Relaxed structures: Ga2Al2N3As

In Ga2Al2N3As, every As atom was replaced by P or Sb. Each began in the structure of Ga2Al2N3As, and the atoms and the lattice relaxed within its symmetry.

Ga2Al2N3P (Pm), relaxed in PBEsol (VASP):
{"group": "Pm", "cell": {"a": 5.417, "b": 3.314, "c": 5.766, "beta": 90.01}, "sites": [["Al", "1a", 0.4742, 0, 0.8707], ["Al", "1b", 0.0641, 0.5, 0.6678], ["Ga", "1a", 0.9834, 0, 0.1665], ["Ga", "1b", 0.4817, 0.5, 0.3023], ["N", "1a", 0.1289, 0, 0.8408], ["N", "1a", 0.6153, 0, 0.1628], ["N", "1b", 0.1157, 0.5, 0.327], ["P", "1b", 0.6368, 0.5, 0.662]]}

Ga2Al2N3Sb (Pm), held on the lattice of Ga2Al2N3As, relaxed in PBEsol (VASP):
{"group": "Pm", "cell": {"a": 5.478, "b": 3.34, "c": 5.844, "beta": 90.03}, "sites": [["Al", "1a", 0.449, 0, 0.0982], ["Al", "1b", 0.1155, 0.5, 0.336], ["Ga", "1a", 0.9735, 0, 0.8343], ["Ga", "1b", 0.4642, 0.5, 0.7217], ["N", "1a", 0.1201, 0, 0.1558], ["N", "1a", 0.6144, 0, 0.8295], ["N", "1b", 0.109, 0.5, 0.6805], ["Sb", "1b", 0.6543, 0.5, 0.3441]]}
